SrCaTiFeO6 (F-43m)

This crystal was built from SrCaZrFeO6 (F-43m) by replacing Zr by Ti.

How was it computed?
The geometry is from PBE (VASP, 520 eV cutoff) under symmetry constraints. Values from the machine-learned potential PET-OMat-S follow a separate relaxation.

Computing times, on virtual CPUs of a shared server
Method | k-points | One run
PBE (VASP) | 7×7×7 | 4.4 min on 1 CPU
PET-OMat-S | n/a | under 1 s on 1 CPU
One run is the wall time to compute the 10-atom cell from scratch, at fixed geometry with those k-points, plus any analysis of its bands, orbitals and charges, which differs between methods.

A machine-learned potential finds that this structure, once disturbed, distorts and gains at least 24 meV per atom. The density of states is a broadened average over interpolated bands, and can be 20% or more from the value at the Fermi level itself. PBE often misses the gap of magnetic compounds like this one. Bulk SrCaTiFeO6 was computed with parallel spins. At its relaxed geometry under PBE, one antiparallel start ends about 125 meV per magnetic atom higher, and no other order was tried.

What does the calculation predict?
Property | Method and value
Formation energy (eV/atom) | PBE gives −2.534
Spin moment per atom (μB) | PBE gives 0.20
Volume per atom (Å³) | PBE gives 11.27, PET-OMat-S gives 11.89
Density of states at E_F (states/eV per atom) | PBE gives 0.32

It has no band gap in PBE, and the states at the Fermi level are mainly Fe d.

What is known of its stability?
At 0 K, PET-OMat-S finds it unstable, with imaginary vibration at the zone centre (down to 150i cm⁻¹).

Where are the atoms?
The crystal is cubic (F-43m). Its primitive cell in extended XYZ format, in Å:
10
Lattice="0 3.8335 3.8335 3.8335 0 3.8335 3.8335 3.8335 0" pbc="T T T"
O 1.882 3.834 3.834
O 5.785 3.834 3.834
O 3.834 1.882 3.834
O 3.834 5.785 3.834
O 3.834 3.834 1.882
O 3.834 3.834 5.785
Ca 1.917 1.917 1.917
Fe 0 0 0
Sr 5.75 5.75 5.75
Ti 3.834 3.834 3.834